Trigonal MnZnTe2 from first principles

MnZnTe2 was derived from CrZnTe2 (R-3m; itself made from CrTe by substitution) by replacing Cr by Mn.

The geometry is from PBEsol (VASP, 500 eV cutoff) under symmetry constraints. Single-point runs followed with the hybrid HSE06 (VASP) and r2SCAN (GPAW). Values from the machine-learned potential MACE-MPA-0 follow a separate relaxation.

Computing times, on virtual CPUs of a shared server
Method | k-points | One run
PBEsol (VASP) | 11×11×11 | not given
r2SCAN (GPAW) | 11×11×11 | 17 min on 8 CPUs
HSE06 (VASP) | 6×6×6 | not given
MACE-MPA-0 | n/a | under 1 s on 1 CPU
One run is the wall time to compute the 4-atom cell from scratch, at fixed geometry with those k-points, plus any analysis of its bands, orbitals and charges, which differs between methods.

The density of states is a broadened average over interpolated bands, and can be 20% or more from the value at the Fermi level itself. The formation energy's elemental references include antiferromagnetic fcc Mn. Bulk MnZnTe2 was computed with parallel spins. At its relaxed geometry under PBEsol, the lower of two antiparallel starts ends about 30 meV per magnetic atom higher, and no other order was tried.

data_MnZnTe2
_symmetry_space_group_name_H-M 'R-3m'
_symmetry_Int_Tables_number 166
_cell_length_a 3.891
_cell_length_b 3.891
_cell_length_c 20.24
_cell_angle_alpha 90
_cell_angle_beta 90
_cell_angle_gamma 120
loop_
_atom_site_label
_atom_site_fract_x
_atom_site_fract_y
_atom_site_fract_z
Mn1 0 0 0
Zn1 0 0 0.5
Te1 0 0 0.2546

At 0 K, local-orbital PBE in the program CP2K finds no imaginary vibration at the zone centre.

Property | Method and value
Formation energy (eV/atom) | PBEsol gives −0.067, MACE-MPA-0 gives −0.180
Spin moment per atom (μB) | PBEsol gives 0.95, HSE06 gives 1.20, r2SCAN gives 1.10
Volume per atom (Å³) | PBEsol gives 22.12, MACE-MPA-0 gives 24.23
Bulk modulus (GPa) | MACE-MPA-0 gives 50
Density of states at E_F (states/eV per atom) | PBEsol gives 0.51, r2SCAN gives 0.43
Shear modulus (GPa) | MACE-MPA-0 gives 24

It has no band gap in PBEsol, and the states at the Fermi level are mainly Mn d and Te p.

A sample of this composition has been made, with a cell that fits F-43m (Hatt et al., 2024).